La2Ni4GaAl3 (P-4m2)

La2Ni4GaAl3 was modelled from La2Pt4GaAl3 (P-4m2) by replacing Pt by Ni.

PBEsol: plane-wave DFT (our DFT code), gave the structure
HSE06: hybrid DFT (our DFT code), relaxed for itself
PET-OMat-S: machine-learned potential, relaxed for itself
r2SCAN: meta-GGA DFT (our DFT code), relaxed for itself

Computing times, on virtual CPUs of a shared AMD EPYC server
Method | k-points | One run
PBEsol (our DFT code) | 8×8×3 | 26 s on 1 CPU
r2SCAN (our DFT code) | 8×8×3 | 56 s on 1 CPU
mBEEF (VASP) | 8×8×3 | not given
HSE06 (our DFT code) | 8×8×3 | 79 s on 6 CPUs
PET-OMat-S | n/a | under 1 s on 1 CPU
One run is the wall time to compute the 10-atom cell from scratch, at fixed geometry with those k-points, plus any analysis of its bands, orbitals and charges, which differs between methods.

A machine-learned potential finds that this structure, once disturbed, distorts and gains at least 11 meV per atom. The properties listed below are for a state with no moment on Ni. HSE06 tends to make a metal's bands too wide and its moments too large, so a GGA is often nearer to measurement. The density of states is a broadened average over interpolated bands, and can be 20% or more from the value at the Fermi level itself.

{"space_group": "P-4m2 (No. 115)", "abc_angstrom": [4.239, 4.239, 9.522], "angles": [90, 90, 90], "sites": [["Al", "1d", 0, 0, 0.5], ["Al", "2g", 0.5, 0, 0.1172], ["Ga", "1c", 0.5, 0.5, 0.5], ["La", "2g", 0, 0.5, 0.2426], ["Ni", "1a", 0, 0, 0], ["Ni", "1b", 0.5, 0.5, 0], ["Ni", "2g", 0.5, 0, 0.3707]]}

At 0 K, PBEsol finds it unstable, with imaginary vibration at the zone centre (down to 27i cm⁻¹).

Property | PBEsol | HSE06 | PET-OMat-S | r2SCAN
Formation energy (eV/atom) | −0.522 | −0.563 | −0.541 | −0.522
Volume per atom (Å³) | 17.11 | 17.52 | 17.71 | 17.54
Density of states at E_F (states/eV per atom) | 0.80 | 0.58 | n/a | 0.78
Highest phonon at Γ (cm⁻¹) | 326 | 312 | 314 | 324

It has no band gap in PBEsol, and the states at the Fermi level are mainly Ni d, La d and Al p. It has none in HSE06 either.